Relaxed structures: Fe5Si

In Fe5Si, one Si atom in 4 was replaced by Ge, As or Pb. All runs used one cell of 24 atoms, in which the atoms and the lattice relaxed.

Fe5Si (P4/mmm), spin-polarized, relaxed in PBEsol:
{"group": "P4/mmm", "cell": {"a": 2.788, "c": 8.246}, "sites": [["Fe", "1a", 0, 0, 0], ["Fe", "2g", 0, 0, 0.3383], ["Fe", "2h", 0.5, 0.5, 0.1694], ["Si", "1d", 0.5, 0.5, 0.5]]}

Ge substituting for Si in Fe5Si (P4/mmm), 1 in 4, spin-polarized, relaxed in PBEsol:
{"group": "I4/mmm", "cell": {"a": 5.609, "c": 16.468}, "sites": [["Fe", "4e", 0, 0, 0.1661], ["Fe", "4e", 0, 0, 0.3345], ["Fe", "8f", 0.25, 0.25, 0.25], ["Fe", "8g", 0, 0.5, 0.1655], ["Fe", "16m", 0.2467, 0.2467, 0.0817], ["Ge", "2b", 0, 0, 0.5], ["Si", "2a", 0, 0, 0], ["Si", "4c", 0, 0.5, 0]]}

As substituting for Si in Fe5Si (P4/mmm), 1 in 4, spin-polarized, relaxed in PBEsol:
{"group": "I4/mmm", "cell": {"a": 5.617, "c": 16.46}, "sites": [["As", "2b", 0, 0, 0.5], ["Fe", "4e", 0, 0, 0.165], ["Fe", "4e", 0, 0, 0.333], ["Fe", "8f", 0.25, 0.25, 0.25], ["Fe", "8g", 0, 0.5, 0.1653], ["Fe", "16m", 0.2491, 0.2491, 0.0809], ["Si", "2a", 0, 0, 0], ["Si", "4c", 0, 0.5, 0]]}

Pb substituting for Si in Fe5Si (P4/mmm), 1 in 4, spin-polarized, relaxed in PBEsol:
{"group": "I4/mmm", "cell": {"a": 5.718, "c": 16.488}, "sites": [["Fe", "4e", 0, 0, 0.1696], ["Fe", "4e", 0, 0, 0.3334], ["Fe", "8f", 0.25, 0.25, 0.25], ["Fe", "8g", 0, 0.5, 0.1661], ["Fe", "16m", 0.2357, 0.2357, 0.0846], ["Pb", "2b", 0, 0, 0.5], ["Si", "2a", 0, 0, 0], ["Si", "4c", 0, 0.5, 0]]}
